Relaxed structures: CsPdBr3

Biaxial strain was applied to CsPdBr3 in the (100) plane. Positive strain is tensile. Indices refer to the conventional cell of the ordered crystal (C2/m). The atoms and the rest of the lattice relaxed, so that the only stress is the imposed one.

CsPdBr3 (C2/m), relaxed in optB88-vdW (VASP):
{"group": "C2/m", "cell": {"a": 7.39, "b": 10.716, "c": 8.985, "beta": 93.64}, "sites": [["Br", "4g", 0, 0.3392, 0], ["Br", "8j", 0.2312, 0.1613, 0.6607], ["Cs", "4i", 0.1963, 0, 0.2939], ["Pd", "4i", 0.1437, 0.5, 0.1707]]}

CsPdBr3 (C2/m), relaxed in r2SCAN+D3(BJ)-ATM (our DFT code):
{"group": "C2/m", "cell": {"a": 7.407, "b": 10.738, "c": 9.102, "beta": 94.59}, "sites": [["Br", "4g", 0, 0.3421, 0], ["Br", "8j", 0.2331, 0.1598, 0.6647], ["Cs", "4i", 0.1992, 0, 0.3013], ["Pd", "4i", 0.1414, 0.5, 0.1697]]}

CsPdBr3 (C2/m), +1.5% biaxial strain in the (100) plane, relaxed in r2SCAN (our DFT code):
{"group": "C2/m", "cell": {"a": 7.38, "b": 11.028, "c": 9.4, "beta": 95.89}, "sites": [["Br", "4g", 0, 0.3471, 0], ["Br", "8j", 0.2393, 0.1568, 0.6664], ["Cs", "4i", 0.2024, 0, 0.3124], ["Pd", "4i", 0.1378, 0.5, 0.1697]]}

CsPdBr3 (C2/m), +1.5% biaxial strain in the (100) plane, relaxed in PBEsol (our DFT code):
{"group": "C2/m", "cell": {"a": 7.326, "b": 10.885, "c": 9.16, "beta": 95.72}, "sites": [["Br", "4g", 0, 0.3471, 0], ["Br", "8j", 0.2352, 0.1575, 0.6637], ["Cs", "4i", 0.1996, 0, 0.31], ["Pd", "4i", 0.1383, 0.5, 0.1717]]}

CsPdBr3 (C2/m), +1.5% biaxial strain in the (100) plane, relaxed in r2SCAN+D3(BJ)-ATM (our DFT code):
{"group": "C2/m", "cell": {"a": 7.3, "b": 10.898, "c": 9.241, "beta": 95.13}, "sites": [["Br", "4g", 0, 0.3445, 0], ["Br", "8j", 0.2373, 0.1584, 0.6645], ["Cs", "4i", 0.2017, 0, 0.3072], ["Pd", "4i", 0.1399, 0.5, 0.17]]}

CsPdBr3 (C2/m), +3% biaxial strain in the (100) plane, relaxed in r2SCAN (our DFT code):
{"group": "C2/m", "cell": {"a": 7.279, "b": 11.191, "c": 9.539, "beta": 96.6}, "sites": [["Br", "4g", 0, 0.3494, 0], ["Br", "8j", 0.2445, 0.1551, 0.6656], ["Cs", "4i", 0.2035, 0, 0.317], ["Pd", "4i", 0.1355, 0.5, 0.1703]]}

CsPdBr3 (C2/m), +3% biaxial strain in the (100) plane, relaxed in PBEsol (our DFT code):
{"group": "C2/m", "cell": {"a": 7.229, "b": 11.046, "c": 9.296, "beta": 96.44}, "sites": [["Br", "4g", 0, 0.3493, 0], ["Br", "8j", 0.239, 0.1558, 0.6632], ["Cs", "4i", 0.2014, 0, 0.3148], ["Pd", "4i", 0.1366, 0.5, 0.172]]}

CsPdBr3 (C2/m), +3% biaxial strain in the (100) plane, relaxed in r2SCAN+D3(BJ)-ATM (our DFT code):
{"group": "C2/m", "cell": {"a": 7.199, "b": 11.059, "c": 9.377, "beta": 95.82}, "sites": [["Br", "4g", 0, 0.3469, 0], ["Br", "8j", 0.2421, 0.1568, 0.6639], ["Cs", "4i", 0.2033, 0, 0.3121], ["Pd", "4i", 0.138, 0.5, 0.1704]]}

CsPdBr3 (C2/m), +4.5% biaxial strain in the (100) plane, relaxed in r2SCAN (our DFT code):
{"group": "C2/m", "cell": {"a": 7.184, "b": 11.354, "c": 9.679, "beta": 97.43}, "sites": [["Br", "4g", 0, 0.3516, 0], ["Br", "8j", 0.2487, 0.3467, 0.3357], ["Cs", "4i", 0.2032, 0, 0.3209], ["Pd", "4i", 0.1324, 0.5, 0.1711]]}

CsPdBr3 (C2/m), +4.5% biaxial strain in the (100) plane, relaxed in PBEsol (our DFT code):
{"group": "C2/m", "cell": {"a": 7.13, "b": 11.207, "c": 9.432, "beta": 97.22}, "sites": [["Br", "4g", 0, 0.3515, 0], ["Br", "8j", 0.2446, 0.154, 0.6622], ["Cs", "4i", 0.2018, 0, 0.3189], ["Pd", "4i", 0.134, 0.5, 0.1727]]}

CsPdBr3 (C2/m), +4.5% biaxial strain in the (100) plane, relaxed in optB88-vdW (VASP):
{"group": "C2/m", "cell": {"a": 7.089, "b": 11.195, "c": 9.39, "beta": 95.67}, "sites": [["Br", "4g", 0, 0.3466, 0], ["Br", "8j", 0.242, 0.1572, 0.6606], ["Cs", "4i", 0.2041, 0, 0.3111], ["Pd", "4i", 0.1406, 0.5, 0.1713]]}

CsPdBr3 (C2/m), +4.5% biaxial strain in the (100) plane, relaxed in r2SCAN+D3(BJ)-ATM (our DFT code):
{"group": "C2/m", "cell": {"a": 7.106, "b": 11.22, "c": 9.514, "beta": 96.64}, "sites": [["Br", "4g", 0, 0.3492, 0], ["Br", "8j", 0.2475, 0.1552, 0.663], ["Cs", "4i", 0.2038, 0, 0.3164], ["Pd", "4i", 0.1356, 0.5, 0.1711]]}

CsPdBr3 (C2/m), +4.5% biaxial strain in the (100) plane, other dimensions held, relaxed in r2SCAN (our DFT code):
{"group": "C2/m", "cell": {"a": 7.494, "b": 11.354, "c": 9.677, "beta": 95.53}, "sites": [["Br", "4g", 0, 0.3526, 0], ["Br", "8j", 0.2486, 0.1526, 0.6724], ["Cs", "4i", 0.2011, 0, 0.3225], ["Pd", "4i", 0.132, 0.5, 0.1675]]}

CsPdBr3 (C2/m), +4.5% biaxial strain in the (100) plane, other dimensions held, relaxed in PBEsol (our DFT code):
{"group": "C2/m", "cell": {"a": 7.432, "b": 11.207, "c": 9.431, "beta": 95.27}, "sites": [["Br", "4g", 0, 0.3526, 0], ["Br", "8j", 0.2438, 0.153, 0.6701], ["Cs", "4i", 0.1985, 0, 0.3207], ["Pd", "4i", 0.1329, 0.5, 0.1691]]}

CsPdBr3 (C2/m), +4.5% biaxial strain in the (100) plane, other dimensions held, relaxed in r2SCAN+D3(BJ)-ATM (our DFT code):
{"group": "C2/m", "cell": {"a": 7.406, "b": 11.22, "c": 9.514, "beta": 94.79}, "sites": [["Br", "4g", 0, 0.3503, 0], ["Br", "8j", 0.2463, 0.1545, 0.6704], ["Cs", "4i", 0.2009, 0, 0.3177], ["Pd", "4i", 0.1341, 0.5, 0.168]]}
